Relaxed structures: NbS

In NbS, every Nb atom was replaced by Cr or Fe. Each began in the structure of NbS, and the atoms and the lattice relaxed within its symmetry.

NbS (P63/mmc), relaxed in PBEsol (VASP):
{"group": "P6_3/mmc", "cell": {"a": 3.253, "c": 6.596}, "sites": [["Nb", "2a", 0, 0, 0], ["S", "2c", "1/3", "2/3", 0.25]]}

CrS (P63/mmc), spin-polarized, not the ground state, relaxed in PBEsol (VASP):
{"group": "P6_3/mmc", "cell": {"a": 3.355, "c": 5.502}, "sites": [["Cr", "2a", 0, 0, 0], ["S", "2c", "1/3", "2/3", 0.25]]}

FeS (P63/mmc), unstable to distortion according to a learned potential, relaxed in PBEsol (VASP):
{"group": "P6_3/mmc", "cell": {"a": 3.288, "c": 5.017}, "sites": [["Fe", "2a", 0, 0, 0], ["S", "2c", "1/3", "2/3", 0.25]]}

FeS (P63/mmc), unstable to distortion according to a learned potential, relaxed in r2SCAN (GPAW) (doubtful: a missing or small moment may come from starting with too little spin, or none):
{"group": "P6_3/mmc", "cell": {"a": 3.344, "c": 5.1}, "sites": [["Fe", "2a", 0, 0, 0], ["S", "2c", "1/3", "2/3", 0.25]]}

CrS (P63/mmc), held on the lattice of NbS, spin-polarized, relaxed in PBEsol (VASP):
{"group": "P6_3/mmc", "cell": {"a": 3.253, "c": 6.596}, "sites": [["Cr", "2a", 0, 0, 0], ["S", "2c", "1/3", "2/3", 0.25]]}
